Tetragonal LaZnAl3 from first principles

LaZnAl3 was built from LaZnGa3 (I-4m2) by replacing Ga by Al.

Method
Structure relaxed by PBEsol in a DFT program. Relaxed separately: the hybrid HSE06.

Computing times, on virtual CPUs of a shared AMD EPYC server
Method | k-points | One run
PBEsol | 10×10×10 | 40 s on 1 CPU
r2SCAN | 10×10×10 | 60 s on 1 CPU
HSE06 | 8×8×8 | 58 s on 4 CPUs
One run is the wall time to compute the 5-atom cell from scratch, at fixed geometry with those k-points, plus any analysis of its bands, orbitals and charges, which differs between methods.

The plasma energy is the unscreened one, from the bands' slopes on the Fermi surface, which was sampled on a fine grid of its own, and not on the k-mesh. It is not the plasmon's energy, which is shifted by transitions between bands. Among metals that have been measured, Drude fits to optical data mostly come within 10% of such values for simple and noble metals. They are up to about 40% lower for transition metals and their compounds, and lower still for strongly correlated ones. The mean over directions is a root mean square. The resistivity is only the part that phonons cause in a perfect, ordered crystal, by the Boltzmann equation with harmonic phonons and no thermal expansion. In tests, half of 74 compounds measured 1.1 to 2 times r2SCAN's value, or 1.2 to 2.1 times PBEsol's, in part from their defects. A quarter measured more, carbides often several times as much, and a few about a third less than was computed. The mean over directions is the inverse of the mean conductivity, and is near a polycrystal's value. HSE06 tends to make a metal's bands too wide and its moments too large, so a GGA is often nearer to measurement.

Structure
data_LaZnAl3
_symmetry_space_group_name_H-M 'I-4m2'
_symmetry_Int_Tables_number 119
_cell_length_a 4.298
_cell_length_b 4.298
_cell_length_c 10.908
_cell_angle_alpha 90
_cell_angle_beta 90
_cell_angle_gamma 90
loop_
_atom_site_label
_atom_site_fract_x
_atom_site_fract_y
_atom_site_fract_z
Zn1 0 0.5 0.25
Al1 0.5 0 0.25
Al2 0 0 0.3839
La1 0 0 0

Properties
Property | PBEsol | HSE06
Formation energy (eV/atom) | −0.378 | −0.452
Volume per atom (Å³) | 20.15 | 20.76
Resistivity from phonons at 300 K (mean over directions), in μΩ cm | 25.8 | n/a
Drude plasma energy (mean over directions), in eV | 3.36 | n/a

It has no band gap in PBEsol. It has none in HSE06 either.

Stability
At 0 K, PBEsol finds no imaginary vibration in a supercell of 135 atoms.